Monoclinic NaLiZnSe2 from first principles

The starting structure is a calculated one from the Alexandria database (agm004992582).

Structure relaxed by HSE06 in a DFT program. Also run on that structure: r2SCAN+rVV10+SOC. Relaxed separately: r2SCAN and the machine-learned potential SevenNet-0.

Computing times, on virtual CPUs of a shared AMD EPYC server
Method | k-points | One run
HSE06 | 7×7×7 | 52 s on 12 CPUs
r2SCAN | 7×7×7 | 2.3 min on 1 CPU
r2SCAN+rVV10+SOC | 7×7×7 | 86 s on 4 CPUs
HSE12+SOC | 4×4×4 | 2.3 min on 8 CPUs
SevenNet-0 | n/a | under 1 s on 1 CPU
One run is the wall time to compute the 10-atom cell from scratch, at fixed geometry with those k-points, plus any analysis of its bands, orbitals and charges, which differs between methods.

The crystal is monoclinic (C2/m). Its primitive cell in extended XYZ format, in Å:
10
Lattice="0 -4.0792 0 -6.9636 2.0396 0.0111 -0.8732 2.0396 -7.903" pbc="T T T"
Li -6.44 0 -3.322
Li -1.397 0 -4.57
Na -5.775 0 -6.863
Na -2.061 0 -1.029
Zn -4.458 -2.04 -2.467
Zn -3.379 2.04 -5.425
Se -2.072 -2.04 -3.237
Se -5.765 2.04 -4.655
Se -2.762 0 -6.694
Se -5.075 0 -1.197

Na has 5 Se at 3.01 to 3.03 Å.

Property | Method and value
Band gap (eV) | HSE06 gives 2.76, r2SCAN gives 2.36, r2SCAN+rVV10+SOC gives 2.18
Formation energy (eV/atom) | HSE06 gives −1.116, r2SCAN gives −1.144, SevenNet-0 gives −0.987
Volume per atom (Å³) | HSE06 gives 22.45, r2SCAN gives 22.16, SevenNet-0 gives 22.80
Bulk modulus (GPa) | SevenNet-0 gives 22
Harmonic-mean electron mass (m_e) | r2SCAN gives 0.213
Shear modulus (GPa) | SevenNet-0 gives 12
Debye temperature from elasticity (K) | SevenNet-0 gives 211
Highest TO phonon at Γ (cm⁻¹) | SevenNet-0 gives 327

At 0 K, PBEsol in a DFT program finds no imaginary vibration at the zone centre.